Computed properties of GeMoO4 (Cmmm)

This crystal was modelled from SnMoO4 (Cmmm; itself made from SnO2 by substitution) by replacing Sn by Ge.

Method
The geometry is from PBE (GPAW, 800 eV cutoff) under symmetry constraints. Single-point runs followed with PBE+U (VASP; U = 4.38 eV on Mo d) and r2SCAN (VASP). Values from the machine-learned potential PET-OMat-S follow a separate relaxation.

Computing times, on virtual CPUs of a shared server
Method | k-points | One run
PBE (GPAW) | 8×8×12 | 1.9 min on 6 CPUs
PBE+U (VASP) | 8×8×12 | not given
r2SCAN (VASP) | 8×8×12 | not given
PET-OMat-S | n/a | under 1 s on 1 CPU
One run is the wall time to compute the 6-atom cell from scratch, at fixed geometry with those k-points, plus any analysis of its bands, orbitals and charges, which differs between methods.

The density of states is a broadened average over interpolated bands, and can be 20% or more from the value at the Fermi level itself. PBE often misses the gap of magnetic compounds like this one. Bulk GeMoO4 was computed with parallel spins. At its relaxed geometry under PBE, one antiparallel start ends about 35 meV per magnetic atom lower, so the moment, gap and stability given are not the ground state's.

Structure
The crystal is orthorhombic (Cmmm). Its primitive cell in extended XYZ format, in Å:
6
Lattice="-0.0471 -4.6906 0 -4.6904 -0.0606 0 0 0 -2.8899" pbc="T T T"
O -3.795 -0.953 -1.445
O -0.942 -3.798 -1.445
O -1.359 -1.363 0
O -3.378 -3.388 0
Mo -2.369 -2.376 -1.445
Ge 0 0 0

Properties
Property | Method and value
Formation energy (eV/atom) | PBE gives −1.671
Spin moment per atom (μB) | PBE gives 0.19, PBE+U gives 0.19, r2SCAN gives 0.19
Volume per atom (Å³) | PBE gives 10.60, PET-OMat-S gives 10.88
Density of states at E_F (states/eV per atom) | PBE gives 0.39, PBE+U gives 0.08, r2SCAN gives 0.23

It has no band gap in PBE, and the states at the Fermi level are mainly Mo d. Local-orbital PBEsol in the program CP2K disagrees on the spin moment per atom, giving 0.02 μB.

Stability
At 0 K, PET-OMat-S finds it unstable, with imaginary vibration at the zone centre (down to 257i cm⁻¹).